Relaxed structures: HfTi3Bi2P2

Films of HfTi3Bi2P2 with (11-20) faces were cut to different thicknesses. Each has the bulk's composition, and bare surfaces. The in-plane lattice was held at the bulk's, and all atoms relaxed.

The (11-20) surface of HfTi3Bi2P2 (P3m1), 3.7 Å film, relaxed in r2SCAN:
16
Lattice="12.9804 0 0 0 6.4383 0 0 0 14.8351" pbc="T T F"
Bi 10.865 2.146 5.722
Bi 4.528 2.145 5.827
P 1.342 5.365 6.489
P 7.727 5.366 6.528
Ti 2.857 0.536 7.418
Ti 6.203 0.537 7.418
Ti 9.247 0.537 7.418
Hf 12.64 0.537 7.417
Ti 2.857 3.755 7.417
Ti 6.203 3.756 7.417
Ti 9.247 3.756 7.417
Hf 12.64 3.756 7.418
P 1.342 2.146 8.346
P 7.727 2.147 8.308
Bi 4.528 5.364 9.008
Bi 10.865 5.365 9.113

The (11-20) surface of HfTi3Bi2P2 (P3m1), 3.7 Å film, relaxed in PBEsol:
16
Lattice="12.9414 0 0 0 6.3573 0 0 0 14.8351" pbc="T T F"
Bi 10.828 2.109 5.712
Bi 4.513 2.127 5.836
P 1.339 5.302 6.503
P 7.709 5.295 6.553
Ti 2.851 0.535 7.415
Ti 6.177 0.531 7.411
Ti 9.237 0.525 7.422
Hf 12.588 0.529 7.426
Ti 2.851 3.714 7.42
Ti 6.177 3.709 7.424
Ti 9.237 3.703 7.414
Hf 12.588 3.708 7.409
P 1.339 2.123 8.332
P 7.709 2.116 8.282
Bi 4.513 5.305 8.999
Bi 10.828 5.288 9.123

The (11-20) surface of HfTi3Bi2P2 (P3m1), 5.5 Å film, relaxed in r2SCAN:
24
Lattice="12.9804 0 0 0 6.4383 0 0 0 16.6702" pbc="T T F"
Bi 10.862 1.313 6.032
Bi 4.527 2.939 6.124
P 1.306 5.4 6.451
P 7.72 5.355 6.498
Ti 8.963 3.314 6.748
Hf 12.952 3.3 6.684
Ti 2.575 0.978 6.762
Ti 6.488 0.958 6.763
Ti 9.049 0.177 8.335
Hf 12.843 0.204 8.335
P 7.724 2.15 8.335
P 1.364 2.183 8.335
Ti 6.39 4.121 8.335
Ti 2.649 4.155 8.335
Bi 10.895 4.453 8.335
Bi 4.523 6.267 8.335
Ti 2.575 0.978 9.908
Ti 6.488 0.958 9.907
Ti 8.963 3.314 9.922
Hf 12.952 3.3 9.986
P 1.306 5.4 10.219
P 7.72 5.355 10.172
Bi 4.527 2.939 10.547
Bi 10.862 1.313 10.638

The (11-20) surface of HfTi3Bi2P2 (P3m1), 5.5 Å film, relaxed in PBEsol:
24
Lattice="12.9414 0 0 0 6.3573 0 0 0 16.6702" pbc="T T F"
Bi 10.818 1.243 6.133
Bi 4.515 2.954 6.248
P 1.303 5.322 6.44
P 7.701 5.292 6.485
Ti 2.545 0.969 6.736
Hf 12.924 3.227 6.686
Ti 8.922 3.265 6.743
Ti 6.485 0.956 6.761
Ti 9.004 0.14 8.335
Hf 12.827 0.175 8.335
P 7.702 2.128 8.335
P 1.389 2.155 8.335
Ti 6.395 4.118 8.335
Ti 2.618 4.156 8.335
Bi 10.864 4.355 8.335
Bi 4.503 6.247 8.335
Ti 2.545 0.969 9.934
Ti 6.485 0.956 9.909
Ti 8.922 3.265 9.928
Hf 12.924 3.227 9.984
P 1.303 5.322 10.23
P 7.701 5.292 10.185
Bi 4.515 2.954 10.422
Bi 10.818 1.243 10.537

The (11-20) surface of HfTi3Bi2P2 (P3m1), 7.3 Å film, relaxed in r2SCAN:
32
Lattice="12.9804 0 0 0 6.4383 0 0 0 18.5054" pbc="T T F"
Bi 10.868 1.324 6.098
Bi 4.529 2.925 6.197
P 1.336 5.389 6.34
P 7.718 5.356 6.408
Hf 0.017 3.288 6.721
Ti 2.546 1.002 6.819
Ti 6.526 0.972 6.823
Ti 8.907 3.292 6.785
Hf 12.902 0.096 8.205
Ti 2.574 4.236 8.249
Ti 8.978 0.071 8.258
Ti 6.469 4.22 8.257
Bi 10.887 4.37 8.337
Bi 4.52 6.352 8.386
P 7.727 2.148 8.481
P 1.332 2.174 8.483
P 1.332 5.393 10.022
P 7.727 5.367 10.025
Bi 4.52 3.133 10.12
Ti 6.469 1 10.248
Bi 10.887 1.151 10.168
Ti 8.978 3.291 10.247
Ti 2.574 1.017 10.256
Hf 12.902 3.315 10.301
Ti 8.907 0.073 11.72
Ti 2.546 4.221 11.686
Ti 6.526 4.191 11.683
Hf 0.017 0.069 11.784
P 7.718 2.137 12.097
P 1.336 2.17 12.165
Bi 4.529 6.144 12.308
Bi 10.868 4.543 12.407

The (11-20) surface of HfTi3Bi2P2 (P3m1), 7.3 Å film, relaxed in PBEsol:
32
Lattice="12.9414 0 0 0 6.3573 0 0 0 18.5054" pbc="T T F"
Bi 10.822 1.288 6.23
Bi 4.518 2.919 6.318
P 1.337 5.319 6.338
P 7.688 5.293 6.411
Hf 0.044 3.225 6.738
Ti 2.514 0.999 6.821
Ti 6.524 0.976 6.836
Ti 8.848 3.242 6.802
Hf 12.879 0.079 8.22
Ti 2.57 4.194 8.24
Ti 8.942 0.061 8.263
Ti 6.449 4.177 8.264
Bi 10.849 4.292 8.346
Bi 4.505 6.296 8.395
P 1.353 2.141 8.502
P 7.699 2.12 8.502
P 1.353 5.32 10.003
P 7.699 5.299 10.004
Bi 4.505 3.118 10.11
Ti 6.449 0.998 10.241
Bi 10.849 1.113 10.159
Ti 8.942 3.24 10.242
Ti 2.57 1.015 10.265
Hf 12.879 3.257 10.285
Ti 8.848 0.064 11.704
Ti 2.514 4.177 11.684
Ti 6.524 4.154 11.669
Hf 0.044 0.046 11.767
P 7.688 2.115 12.095
P 1.337 2.141 12.167
Bi 4.518 6.098 12.187
Bi 10.822 4.467 12.275

The (11-20) surface of HfTi3Bi2P2 (P3m1), 9.2 Å film, relaxed in r2SCAN:
40
Lattice="12.9804 0 0 0 6.4383 0 0 0 20.3405" pbc="T T F"
Bi 10.86 1.293 6.046
Bi 4.535 2.946 6.146
P 1.326 5.371 6.359
P 7.707 5.352 6.435
Ti 2.556 0.999 6.732
Ti 8.916 3.272 6.734
Hf 12.975 3.254 6.664
Ti 6.51 0.989 6.766
Ti 8.98 0.107 8.229
Hf 12.907 0.11 8.194
Ti 2.612 4.198 8.19
Ti 6.449 4.201 8.252
Bi 10.882 4.373 8.298
P 1.362 2.164 8.378
P 7.717 2.154 8.407
Bi 4.516 6.362 8.35
Ti 2.53 1.103 10.17
Ti 6.507 1.079 10.17
Bi 10.88 1.092 10.17
Bi 4.511 3.22 10.17
Ti 8.942 3.224 10.17
Hf 12.975 3.254 10.17
P 1.342 5.398 10.17
P 7.728 5.374 10.17
P 7.717 2.154 11.933
P 1.362 2.164 11.962
Bi 10.882 4.373 12.042
Bi 4.516 6.362 11.99
Ti 8.98 0.107 12.111
Hf 12.907 0.11 12.147
Ti 6.449 4.201 12.089
Ti 2.612 4.198 12.151
Ti 2.556 0.999 13.609
Ti 6.51 0.989 13.575
Ti 8.916 3.272 13.607
Hf 12.975 3.254 13.677
P 7.707 5.352 13.905
P 1.326 5.371 13.981
Bi 4.535 2.946 14.195
Bi 10.86 1.293 14.295

The (11-20) surface of HfTi3Bi2P2 (P3m1), 9.2 Å film, relaxed in PBEsol:
40
Lattice="12.9414 0 0 0 6.3573 0 0 0 20.3405" pbc="T T F"
Bi 10.813 1.252 6.196
Bi 4.522 2.939 6.294
P 1.323 5.301 6.373
P 7.681 5.289 6.446
Ti 2.528 0.989 6.74
Hf 0.016 3.191 6.689
Ti 6.516 0.992 6.781
Ti 8.857 3.227 6.751
Hf 12.89 0.08 8.248
Ti 2.584 4.198 8.246
Ti 8.928 0.059 8.288
Ti 6.449 4.19 8.304
Bi 10.846 4.292 8.314
P 1.385 2.137 8.404
P 7.694 2.127 8.437
Bi 4.507 6.311 8.359
Ti 6.484 1.047 10.17
Ti 2.534 1.062 10.17
Bi 10.836 1.072 10.17
Hf -0.001 3.212 10.17
Bi 4.497 3.184 10.17
Ti 8.909 3.204 10.17
P 1.352 5.32 10.17
P 7.698 5.306 10.17
P 1.385 2.137 11.937
P 7.694 2.127 11.904
Ti 6.449 4.19 12.036
Bi 10.846 4.292 12.026
Bi 4.507 6.311 11.981
Ti 8.928 0.059 12.052
Hf 12.89 0.08 12.093
Ti 2.584 4.198 12.094
Ti 2.528 0.989 13.601
Ti 6.516 0.992 13.559
Ti 8.857 3.227 13.589
Hf 0.016 3.191 13.652
P 7.681 5.289 13.895
Bi 4.522 2.939 14.047
P 1.323 5.301 13.967
Bi 10.813 1.252 14.145
